KLaSi4 (Pmmm)

This crystal was built from RbLaSi4 (Pmmm; itself made from BaSi2 by substitution) by replacing Rb by K.

PBEsol: plane-wave DFT (GPAW), gave the structure
PET-OMat-S: machine-learned potential, relaxed for itself

Computing times, on virtual CPUs of a shared server
Method | k-points | One run
PBEsol (GPAW) | 9×8×4 | 2.7 min on 2 CPUs
PET-OMat-S | n/a | under 1 s on 1 CPU
One run is the wall time to compute the 6-atom cell from scratch, at fixed geometry with those k-points, plus any analysis of its bands, orbitals and charges, which differs between methods.

The density of states is a broadened average over interpolated bands, and can be 20% or more from the value at the Fermi level itself.

The crystal is orthorhombic (Pmmm). Its primitive cell in fractional coordinates:
a, b, c = 3.916, 4.411, 8.471 Å; α, β, γ = 90°, 90°, 90°
Si 0.5 0.5 0.8618
Si 0 0.5 0.7118
Si 0 0.5 0.2882
Si 0.5 0.5 0.1382
K 0.5 0 0.5
La 0 0 0

At 0 K, PET-OMat-S finds it unstable, with imaginary vibration in a supercell of 24 atoms (down to 31i cm⁻¹).

Property | Method and value
Formation energy (eV/atom) | PBEsol gives −0.241, PET-OMat-S gives −0.214
Volume per atom (Å³) | PBEsol gives 24.39, PET-OMat-S gives 26.44
Bulk modulus (GPa) | PET-OMat-S gives 30
Density of states at E_F (states/eV per atom) | PBEsol gives 0.33

It has no band gap in PBEsol.